Computed properties of PtAlIn (P4/nmm)

This crystal was built from PtIn2 (Fm-3m) by making a 1 + 1 superlattice of In and Al (001) planes.

r2SCAN: meta-GGA DFT (our DFT code), gave the structure
PBEsol: plane-wave DFT (our DFT code), relaxed for itself
RPA@r2SCAN: random-phase approximation (VASP), at the r2SCAN geometry
SevenNet-l3i5: machine-learned potential, relaxed for itself

Computing times, on virtual CPUs of a shared AMD EPYC server
Method | k-points | One run
r2SCAN (our DFT code) | 9×9×7 | 41 s on 1 CPU
r2SCAN (VASP) | 9×9×7 | not given
PBEsol (our DFT code) | 9×9×7 | 26 s on 1 CPU
r2SCAN+SOC (our DFT code) | 9×9×7 | 1.7 min on 2 CPUs
MS-B86bl (VASP) | 9×9×7 | not given
HSE06 (our DFT code) | 9×9×7 | 36 s on 8 CPUs
HSE12s (our DFT code) | 9×9×7 | 47 s on 8 CPUs
RPA@r2SCAN (VASP) | n/a | not given
SevenNet-l3i5 | n/a | under 1 s on 1 CPU
One run is the wall time to compute the 6-atom cell from scratch, at fixed geometry with those k-points, plus any analysis of its bands, orbitals and charges, which differs between methods. The RPA's time for a cell covers about twenty starts of its program, on the primitive cell and several k-meshes, which count as one run.

The RPA's numerical error is about 5 meV per atom in a crystal with a clear gap and 15 in one without, or at times three times that, so it doesn't resolve smaller differences. The density of states is a broadened average over interpolated bands, and can be 20% or more from the value at the Fermi level itself.

The crystal is tetragonal (P4/nmm). Its primitive cell in POSCAR format:
PtAlIn
1.0
0 -4.3158 0
-4.3158 0 0
0 0 -6.2604
Al In Pt
2 2 2
Direct
0 0.5 0.75
0.5 0 0.75
0.5 0 0.25
0 0.5 0.25
0 0 0.9654
0.5 0.5 0.5346

At 0 K, PBEsol finds no imaginary vibration at the zone centre, though SevenNet-l3i5 finds almost no stiffness against one strain.

Property | r2SCAN | PBEsol | RPA@r2SCAN | SevenNet-l3i5
Formation energy (eV/atom) | −0.780 | −0.674 | −0.712 | −0.717
Volume per atom (Å³) | 19.43 | 19.25 | n/a | 19.83
Bulk modulus (GPa) | 123 | 122 | n/a | n/a
Density of states within 0.4 eV of E_F (states/eV per atom) | 0.37 | 0.38 | n/a | n/a
Shear modulus (GPa) | 35 | 34 | n/a | n/a
Debye temperature from elasticity (K) | 239 | 236 | n/a | n/a

It has no band gap in r2SCAN. It has none in HSE06 or HSE12s either.